Relaxed structures: In3AlO6

Biaxial strain was applied to In3AlO6 in the (10-10) plane. Positive strain is tensile. The atoms and the rest of the lattice relaxed, so that the only stress is the imposed one.

In3AlO6 (R3), -2% biaxial strain in the (10-10) plane, relaxed in LDA (VASP):
10
Lattice="2.5943 -4.5532 1.5659 -2.5935 -4.5532 1.5644 -0.0009 -4.5433 -3.1013" pbc="T T T"
O -0.771 -8.057 -1.823
O 0.958 -5.679 -1.35
O -1.621 -5.685 -0.181
In -0.01 -11.711 0.042
In -0.013 -8.723 0.003
Al 0 -4.775 0.02
In 0.014 -1.82 -0.009
O 1.927 -8.054 0.247
O -1.126 -8.067 1.634
O 0.642 -5.678 1.562

In3AlO6 (R3), -1% biaxial strain in the (10-10) plane, relaxed in LDA (VASP):
10
Lattice="2.6206 -4.5981 1.5472 -2.6201 -4.5981 1.5464 -0.0005 -4.5928 -3.0779" pbc="T T T"
O -0.781 -8.139 -1.811
O 0.972 -5.734 -1.343
O -1.637 -5.736 -0.182
In -0.005 -11.826 0.022
In -0.006 -8.826 0.002
Al 0 -4.82 0.011
In 0.007 -1.85 -0.005
O 1.941 -8.137 0.232
O 0.654 -5.734 1.543
O -1.146 -8.144 1.61

In3AlO6 (R3), +1% biaxial strain in the (10-10) plane, relaxed in LDA (VASP):
10
Lattice="2.673 -4.6872 1.5089 -2.6736 -4.6872 1.5097 0.0005 -4.6933 -3.0369" pbc="T T T"
O -0.8 -8.303 -1.793
O 0.998 -5.843 -1.337
O -1.669 -5.841 -0.187
In 0.005 -12.056 -0.024
In 0.006 -9.029 -0.004
Al 0 -4.909 -0.012
In -0.006 -1.91 0.004
O 1.97 -8.305 0.198
O 0.678 -5.844 1.504
O -1.182 -8.299 1.56

In3AlO6 (R3), +2% biaxial strain in the (10-10) plane, relaxed in LDA (VASP):
10
Lattice="2.6992 -4.7315 1.489 -2.7003 -4.7315 1.4909 0.0011 -4.7441 -3.0191" pbc="T T T"
O -0.808 -8.385 -1.787
O 1.01 -5.896 -1.336
O -1.685 -5.895 -0.19
In 0.009 -12.172 -0.051
In 0.011 -9.131 -0.01
Al 0.001 -4.954 -0.025
In -0.011 -1.939 0.009
O 1.984 -8.388 0.178
O -1.199 -8.376 1.533
O 0.689 -5.899 1.484

In3AlO6 (R3), +2% biaxial strain in the (10-10) plane, other dimensions held, relaxed in LDA (VASP):
10
Lattice="2.6998 -4.7357 1.5281 -2.6998 -4.7357 1.5281 0 -4.7357 -3.0563" pbc="T T T"
O -0.804 -8.38 -1.794
O 1.006 -5.893 -1.346
O -1.693 -5.893 -0.178
In 0.006 -12.178 -0.008
In 0.006 -9.13 0.007
Al 0.001 -4.957 -0.006
In -0.006 -1.939 0.008
O 1.986 -8.386 0.211
O 0.689 -5.9 1.526
O -1.191 -8.38 1.58
